Relaxed structures: LaYS3

In LaYS3, every Y atom was replaced by Sc or Lu. Each began in the structure of LaYS3, and the atoms and the lattice relaxed within its symmetry.

LaYS3 (Cmcm), relaxed in r2SCAN (our DFT code):
{"group": "Cmcm", "cell": {"a": 3.964, "b": 12.855, "c": 9.64}, "sites": [["La", "4c", 0, 0.2535, 0.75], ["S", "4c", 0, 0.0883, 0.25], ["S", "8f", 0, 0.3586, 0.064], ["Y", "4a", 0, 0, 0]]}

LaYS3 (Cmcm), relaxed in PBEsol (our DFT code):
{"group": "Cmcm", "cell": {"a": 3.917, "b": 12.662, "c": 9.512}, "sites": [["La", "4c", 0, 0.2533, 0.75], ["S", "4c", 0, 0.0882, 0.25], ["S", "8f", 0, 0.3573, 0.0637], ["Y", "4a", 0, 0, 0]]}

LaYS3 (Cmcm), relaxed in BLYP (VASP):
{"group": "Cmcm", "cell": {"a": 4.021, "b": 13.11, "c": 9.799}, "sites": [["La", "4c", 0, 0.2536, 0.75], ["S", "4c", 0, 0.0899, 0.25], ["S", "8f", 0, 0.3601, 0.065], ["Y", "4a", 0, 0, 0]]}

LaYS3 (Cmcm), relaxed in rev-vdW-DF2 (CP2K):
{"group": "Cmcm", "cell": {"a": 3.952, "b": 12.742, "c": 9.601}, "sites": [["La", "4c", 0, 0.254, 0.75], ["S", "4c", 0, 0.0861, 0.25], ["S", "8f", 0, 0.3576, 0.0622], ["Y", "4a", 0, 0, 0]]}

LaScS3 (Cmcm), relaxed in r2SCAN (our DFT code):
{"group": "Cmcm", "cell": {"a": 3.866, "b": 12.316, "c": 9.366}, "sites": [["La", "4c", 0, 0.255, 0.75], ["S", "4c", 0, 0.0747, 0.25], ["S", "8f", 0, 0.3626, 0.0572], ["Sc", "4a", 0, 0, 0]]}

LaScS3 (Cmcm), relaxed in PBEsol (our DFT code):
{"group": "Cmcm", "cell": {"a": 3.821, "b": 12.086, "c": 9.27}, "sites": [["La", "4c", 0, 0.2544, 0.75], ["S", "4c", 0, 0.0734, 0.25], ["S", "8f", 0, 0.3613, 0.0572], ["Sc", "4a", 0, 0, 0]]}

LaScS3 (Cmcm), relaxed in BLYP (VASP):
{"group": "Cmcm", "cell": {"a": 3.928, "b": 12.611, "c": 9.49}, "sites": [["La", "4c", 0, 0.2557, 0.75], ["S", "4c", 0, 0.0771, 0.25], ["S", "8f", 0, 0.3638, 0.058], ["Sc", "4a", 0, 0, 0]]}

LaLuS3 (Cmcm), relaxed in PBEsol (our DFT code):
{"group": "Cmcm", "cell": {"a": 3.876, "b": 12.434, "c": 9.438}, "sites": [["La", "4c", 0, 0.2535, 0.75], ["Lu", "4a", 0, 0, 0], ["S", "4c", 0, 0.0827, 0.25], ["S", "8f", 0, 0.3589, 0.061]]}

LaLuS3 (Cmcm), relaxed in rev-vdW-DF2 (CP2K):
{"group": "Cmcm", "cell": {"a": 3.909, "b": 12.534, "c": 9.521}, "sites": [["La", "4c", 0, 0.254, 0.75], ["Lu", "4a", 0, 0, 0], ["S", "4c", 0, 0.0812, 0.25], ["S", "8f", 0, 0.3593, 0.0597]]}

LaScS3 (Cmcm), held on the lattice of LaYS3, relaxed in r2SCAN (our DFT code):
{"group": "Cmcm", "cell": {"a": 3.964, "b": 12.855, "c": 9.64}, "sites": [["La", "4c", 0, 0.2568, 0.75], ["S", "4c", 0, 0.0795, 0.25], ["S", "8f", 0, 0.3653, 0.0579], ["Sc", "4a", 0, 0, 0]]}

LaScS3 (Cmcm), held on the lattice of LaYS3, relaxed in PBEsol (our DFT code):
{"group": "Cmcm", "cell": {"a": 3.917, "b": 12.663, "c": 9.512}, "sites": [["La", "4c", 0, 0.2559, 0.75], ["S", "4c", 0, 0.0788, 0.25], ["S", "8f", 0, 0.3642, 0.0581], ["Sc", "4a", 0, 0, 0]]}

LaScS3 (Cmcm), held on the lattice of LaYS3, relaxed in rev-vdW-DF2 (CP2K):
{"group": "Cmcm", "cell": {"a": 3.951, "b": 12.74, "c": 9.603}, "sites": [["La", "4c", 0, 0.2568, 0.75], ["S", "4c", 0, 0.0767, 0.25], ["S", "8f", 0, 0.3645, 0.0565], ["Sc", "4a", 0, 0, 0]]}
